Computed properties of CdIn4As4Te (R3m)

CdIn4As4Te was modelled from CdIn4As4S (R3m) by replacing S by Te.

How was it computed?
We optimised the atoms and lattice with plane-wave PBE, keeping the symmetry. For comparison we relaxed it with the machine-learned potential MACE-MPA-0 and r2SCAN.

Computing times, on virtual CPUs of a shared Intel Xeon (Granite Rapids) server
Method | k-points | One run
PBE | 6×6×6 | 3.9 min on 1 CPU
r2SCAN | 6×6×6 | 4.8 min on 1 CPU
MACE-MPA-0 | n/a | under 1 s on 1 CPU
One run is the wall time to compute the 10-atom cell from scratch, at fixed geometry with those k-points, plus any analysis of its bands, orbitals and charges, which differs between methods.

Where are the atoms?
The crystal is trigonal (R3m). Its primitive cell in fractional coordinates:
a, b, c = 18.398, 18.398, 18.398 Å; α, β, γ = 13.8°, 13.8°, 13.8°
Te 0.6487 0.6487 0.6487
As 0.0527 0.0527 0.0527
As 0.451 0.451 0.451
As 0.8493 0.8493 0.8493
As 0.2476 0.2476 0.2476
Cd 0.0047 0.0047 0.0047
In 0.4016 0.4016 0.4016
In 0.7999 0.7999 0.7999
In 0.1982 0.1982 0.1982
In 0.5964 0.5964 0.5964

Cd has 1 As at 2.62 and 3 Te at 2.84 Å.

What does the calculation predict?
Formation energy (eV/atom): PBE gives −0.261, MACE-MPA-0 gives −0.274, r2SCAN gives −0.402
Volume per atom (Å³): PBE gives 30.83, MACE-MPA-0 gives 31.03, r2SCAN gives 29.72
Bulk modulus (GPa): MACE-MPA-0 gives 48
Highest TO phonon at Γ (cm⁻¹): PBE gives 208, MACE-MPA-0 gives 212

It has no band gap in PBE.

What is known of its stability?
At 0 K, PBE finds no imaginary vibration at the zone centre.